Relaxed structures: NaH2As3O9

Biaxial strain was applied to NaH2As3O9 in the (001) plane. Positive strain is tensile. The atoms and the rest of the lattice relaxed, so that the only stress is the imposed one.

NaH2As3O9 (P-1), relaxed in PBEsol (VASP):
{"group": "P-1", "cell": {"a": 7.248, "b": 7.563, "c": 7.947, "alpha": 110.4, "beta": 107.5, "gamma": 106.22}, "sites": [["As", "2i", 0.1531, 0.4328, 0.4754], ["As", "2i", 0.1895, 0.8381, 0.4554], ["As", "2i", 0.3641, 0.3455, 0.1648], ["H", "2i", 0.1119, 0.3536, 0.9149], ["H", "2i", 0.3731, 0.2025, 0.6143], ["Na", "2i", 0.319, 0.8179, 0.0452], ["O", "2i", 0.0036, 0.1756, 0.4542], ["O", "2i", 0.0904, 0.5641, 0.6817], ["O", "2i", 0.1021, 0.7961, 0.2194], ["O", "2i", 0.1804, 0.2764, 0.2583], ["O", "2i", 0.2715, 0.4627, 0.0283], ["O", "2i", 0.322, 0.6874, 0.5045], ["O", "2i", 0.3956, 0.4361, 0.6451], ["O", "2i", 0.3959, 0.1383, 0.0458], ["O", "2i", 0.3984, 0.0818, 0.6271]]}

NaH2As3O9 (P-1), -1% biaxial strain in the (001) plane, relaxed in PBEsol (VASP):
{"group": "P-1", "cell": {"a": 7.175, "b": 7.485, "c": 7.971, "alpha": 109.65, "beta": 107.73, "gamma": 106.2}, "sites": [["As", "2i", 0.1535, 0.4315, 0.4756], ["As", "2i", 0.1928, 0.8413, 0.4559], ["As", "2i", 0.3628, 0.3455, 0.1648], ["H", "2i", 0.1078, 0.3511, 0.9121], ["H", "2i", 0.3789, 0.2068, 0.6176], ["Na", "2i", 0.3164, 0.8155, 0.0426], ["O", "2i", 0.0027, 0.1731, 0.4548], ["O", "2i", 0.0904, 0.5622, 0.6804], ["O", "2i", 0.1043, 0.8019, 0.2218], ["O", "2i", 0.1813, 0.2748, 0.2611], ["O", "2i", 0.2663, 0.4636, 0.0281], ["O", "2i", 0.325, 0.687, 0.5042], ["O", "2i", 0.3963, 0.1391, 0.0463], ["O", "2i", 0.3969, 0.4347, 0.6473], ["O", "2i", 0.4035, 0.083, 0.6282]]}

NaH2As3O9 (P-1), -0.5% biaxial strain in the (001) plane, relaxed in PBEsol (VASP):
{"group": "P-1", "cell": {"a": 7.211, "b": 7.523, "c": 7.958, "alpha": 110.04, "beta": 107.6, "gamma": 106.2}, "sites": [["As", "2i", 0.1533, 0.4321, 0.4755], ["As", "2i", 0.1911, 0.8397, 0.4557], ["As", "2i", 0.3637, 0.3456, 0.1648], ["H", "2i", 0.11, 0.3524, 0.9135], ["H", "2i", 0.376, 0.2047, 0.6159], ["Na", "2i", 0.3178, 0.8169, 0.0441], ["O", "2i", 0.003, 0.1742, 0.4543], ["O", "2i", 0.0903, 0.5631, 0.6811], ["O", "2i", 0.1032, 0.7988, 0.2205], ["O", "2i", 0.181, 0.2756, 0.2596], ["O", "2i", 0.2692, 0.4631, 0.028], ["O", "2i", 0.3235, 0.6872, 0.5044], ["O", "2i", 0.3962, 0.4353, 0.6461], ["O", "2i", 0.3965, 0.1388, 0.0462], ["O", "2i", 0.4009, 0.0824, 0.6276]]}

NaH2As3O9 (P-1), +0.5% biaxial strain in the (001) plane, relaxed in PBEsol (VASP):
{"group": "P-1", "cell": {"a": 7.284, "b": 7.599, "c": 7.931, "alpha": 110.71, "beta": 107.4, "gamma": 106.2}, "sites": [["As", "2i", 0.1531, 0.4335, 0.4754], ["As", "2i", 0.1878, 0.8365, 0.4551], ["As", "2i", 0.3651, 0.346, 0.1648], ["H", "2i", 0.1139, 0.3551, 0.9162], ["H", "2i", 0.3699, 0.2001, 0.6128], ["Na", "2i", 0.3202, 0.8195, 0.0466], ["O", "2i", 0.004, 0.1768, 0.4537], ["O", "2i", 0.0901, 0.5648, 0.6824], ["O", "2i", 0.1008, 0.793, 0.218], ["O", "2i", 0.1808, 0.2776, 0.2573], ["O", "2i", 0.2737, 0.4627, 0.0283], ["O", "2i", 0.3206, 0.6876, 0.5049], ["O", "2i", 0.3948, 0.4365, 0.6444], ["O", "2i", 0.3957, 0.0808, 0.6263], ["O", "2i", 0.3962, 0.1385, 0.0455]]}

NaH2As3O9 (P-1), +1% biaxial strain in the (001) plane, other dimensions held, relaxed in PBEsol (VASP):
{"group": "P-1", "cell": {"a": 7.32, "b": 7.637, "c": 7.971, "alpha": 110.56, "beta": 107.63, "gamma": 106.2}, "sites": [["As", "2i", 0.153, 0.4345, 0.4758], ["As", "2i", 0.1856, 0.8349, 0.454], ["As", "2i", 0.3648, 0.346, 0.1673], ["H", "2i", 0.1151, 0.3548, 0.9179], ["H", "2i", 0.3666, 0.1965, 0.6104], ["Na", "2i", 0.3221, 0.8193, 0.0467], ["O", "2i", 0.0057, 0.1795, 0.4561], ["O", "2i", 0.0909, 0.5655, 0.6819], ["O", "2i", 0.1003, 0.7928, 0.2182], ["O", "2i", 0.18, 0.2794, 0.2585], ["O", "2i", 0.2739, 0.4614, 0.0299], ["O", "2i", 0.3187, 0.6872, 0.5038], ["O", "2i", 0.3925, 0.0786, 0.6253], ["O", "2i", 0.3951, 0.4376, 0.6435], ["O", "2i", 0.3956, 0.1395, 0.0494]]}
